Relaxed structures: SrPbHfTiO6

In SrPbHfTiO6, every Hf atom was replaced by Zr, Nb or Sn. Each began in the structure of SrPbHfTiO6, and the atoms and the lattice relaxed within its symmetry.

SrPbZrTiO6 (I-4), relaxed in LDA (VASP):
{"group": "I-4", "cell": {"a": 5.585, "c": 8.052}, "sites": [["O", "4e", 0, 0, 0.2574], ["O", "8g", 0.1962, 0.2877, 0.4977], ["Pb", "2d", 0, 0.5, 0.75], ["Sr", "2c", 0, 0.5, 0.25], ["Ti", "2b", 0, 0, 0.5], ["Zr", "2a", 0, 0, 0]]}
